Relaxed structures: Ga2AlAs2Sb

In Ga2AlAs2Sb, every As atom was replaced by N or P. Each began in the structure of Ga2AlAs2Sb, and the atoms and the lattice relaxed within its symmetry.

Ga2AlN2Sb (Cm), relaxed in PBE (VASP):
{"group": "Cm", "cell": {"a": 12.672, "b": 3.21, "c": 5.067, "beta": 112.45}, "sites": [["Al", "2a", 0.0404, 0, 0.0991], ["Ga", "2a", 0.1269, 0.5, 0.6775], ["Ga", "2a", 0.3304, 0, 0.1582], ["N", "2a", 0.0242, 0.5, 0.2769], ["N", "2a", 0.1425, 0, 0.9104], ["Sb", "2a", 0.3356, 0.5, 0.6279]]}

Ga2AlP2Sb (Cm), held on the lattice of Ga2AlAs2Sb, relaxed in PBE (VASP):
{"group": "Cm", "cell": {"a": 13.829, "b": 4.178, "c": 5.892, "beta": 115.12}, "sites": [["Al", "2a", 0.0136, 0, 0.0321], ["Ga", "2a", 0.1539, 0.5, 0.6697], ["Ga", "2a", 0.3328, 0, 0.2979], ["P", "2a", 0.0025, 0.5, 0.2509], ["P", "2a", 0.1634, 0, 0.9151], ["Sb", "2a", 0.3338, 0.5, 0.5842]]}
